Relaxed structures: Cd2SnO4

In Cd2SnO4, one Sn atom in 4 was replaced by Zn or Mo. All runs used one cell of 28 atoms, in which the atoms and the lattice relaxed.

Zn substituting for Sn in Cd2SnO4 (Pbam), 1 in 4, spin-polarized, relaxed in r2SCAN:
{"group": "C2/m", "cell": {"a": 11.147, "b": 6.371, "c": 9.85, "beta": 90.79}, "sites": [["Cd", "8j", 0.0316, 0.2526, 0.6808], ["Cd", "8j", 0.2183, 0.2519, 0.1711], ["O", "4i", 0.0656, 0.5, 0.1882], ["O", "4i", 0.0673, 0, 0.1953], ["O", "4i", 0.1841, 0, 0.6937], ["O", "4i", 0.1844, 0.5, 0.6945], ["O", "8j", 0.117, 0.2489, 0.9602], ["O", "8j", 0.1319, 0.2512, 0.46], ["Sn", "2a", 0, 0, 0], ["Sn", "4i", 0.2493, 0, 0.4991], ["Zn", "2b", 0, 0.5, 0]]}

Zn substituting for Sn in Cd2SnO4 (Pbam), 1 in 4, spin-polarized, relaxed in PBEsol:
{"group": "C2/m", "cell": {"a": 11.104, "b": 6.366, "c": 9.847, "beta": 90.71}, "sites": [["Cd", "8j", 0.0315, 0.253, 0.6809], ["Cd", "8j", 0.2185, 0.2526, 0.1698], ["O", "4i", 0.0652, 0.5, 0.189], ["O", "4i", 0.0669, 0, 0.1971], ["O", "4i", 0.1843, 0, 0.695], ["O", "4i", 0.1848, 0.5, 0.6962], ["O", "8j", 0.1182, 0.2491, 0.962], ["O", "8j", 0.1304, 0.2513, 0.4619], ["Sn", "2a", 0, 0, 0], ["Sn", "4i", 0.2493, 0, 0.4989], ["Zn", "2b", 0, 0.5, 0]]}

Mo substituting for Sn in Cd2SnO4 (Pbam), 1 in 4, spin-polarized, relaxed in r2SCAN:
{"group": "C2/m", "cell": {"a": 11.138, "b": 6.402, "c": 9.952, "beta": 90.09}, "sites": [["Cd", "8j", 0.0296, 0.2488, 0.6768], ["Cd", "8j", 0.2214, 0.248, 0.176], ["Mo", "2b", 0, 0.5, 0], ["O", "4i", 0.0646, 0.5, 0.185], ["O", "4i", 0.0694, 0, 0.1919], ["O", "4i", 0.1796, 0.5, 0.6906], ["O", "4i", 0.1841, 0, 0.6934], ["O", "8j", 0.1152, 0.2534, 0.9593], ["O", "8j", 0.1327, 0.2488, 0.459], ["Sn", "2a", 0, 0, 0], ["Sn", "4i", 0.2493, 0.5, 0.4996]]}

Mo substituting for Sn in Cd2SnO4 (Pbam), 1 in 4, spin-polarized, relaxed in PBEsol:
{"group": "C2/m", "cell": {"a": 11.101, "b": 6.408, "c": 9.986, "beta": 90.24}, "sites": [["Cd", "8j", 0.0296, 0.2474, 0.675], ["Cd", "8j", 0.2226, 0.2463, 0.1761], ["Mo", "2b", 0, 0.5, 0], ["O", "4i", 0.0595, 0.5, 0.1813], ["O", "4i", 0.0701, 0, 0.1925], ["O", "4i", 0.1781, 0.5, 0.6909], ["O", "4i", 0.1865, 0, 0.6963], ["O", "8j", 0.1149, 0.2586, 0.9618], ["O", "8j", 0.1315, 0.2478, 0.4601], ["Sn", "2a", 0, 0, 0], ["Sn", "4i", 0.2486, 0.5, 0.4993]]}
